Crystal record: In3Se2S2 (Imma)

This crystal was derived from In3S4 (Fd-3m) by replacing 50% of the S by Se in an ordered pattern.

Method
Our DFT code relaxed the cell in r2SCAN, with our DFT code's soft PAW datasets, plane waves to 500 eV, Gaussian smearing of 0.1 eV. A copy was also relaxed with the hybrid HSE06 (our DFT code), PBEsol (our DFT code) and the machine-learned potential PET-MAD-S 1.6.

Computing times, on virtual CPUs of a shared AMD EPYC server
Method | k-points | One run
r2SCAN (our DFT code) | 5×5×5 | 2.1 min on 1 CPU
PBEsol (our DFT code) | 5×5×5 | 83 s on 1 CPU
rSCAN (VASP) | 5×5×5 | not given
rMS-RPBEl (VASP) | 5×5×5 | not given
HSE06 (our DFT code) | 5×5×5 | 2.4 min on 8 CPUs
PET-MAD-S 1.6 | n/a | under 1 s on 1 CPU
One run is the wall time to compute the 14-atom cell from scratch, at fixed geometry with those k-points, plus any analysis of its bands, orbitals and charges, which differs between methods.

The formation energy's elemental references include the S8 molecule. HSE06 tends to make a metal's bands too wide and its moments too large, so a GGA is often nearer to measurement. The density of states is a broadened average over interpolated bands, and can be 20% or more from the value at the Fermi level itself.

Structure
The crystal is orthorhombic, Imma (No. 74), with a = 7.955 Å, b = 8.260 Å, c = 10.953 Å. Its sites are S 8h (0, 0.531, 0.2409); Se 8i (0.235, 1/4, 0.0034); In 4e (0, 1/4, 0.3429), 4a (0, 0, 0), 4d (1/4, 1/4, 3/4).

Properties
Formation energy (eV/atom): r2SCAN gives −0.652, HSE06 gives −0.555, PBEsol gives −0.490, PET-MAD-S 1.6 gives −0.660
Volume per atom (Å³): r2SCAN gives 25.71, HSE06 gives 25.70, PBEsol gives 25.35, PET-MAD-S 1.6 gives 25.83
Bulk modulus (GPa): PET-MAD-S 1.6 gives 57
Density of states within 0.4 eV of E_F (states/eV per atom): r2SCAN gives 0.30, HSE06 gives 0.27, PBEsol gives 0.31

It has no band gap in r2SCAN. It has none in HSE06 either. PBEsol in the program GPAW has no result, as it relaxes the crystal to another structure. Local-orbital LDA in the program CP2K has no result, as it relaxes the crystal to another structure.

Stability
At 0 K, r2SCAN finds almost no stiffness against one strain.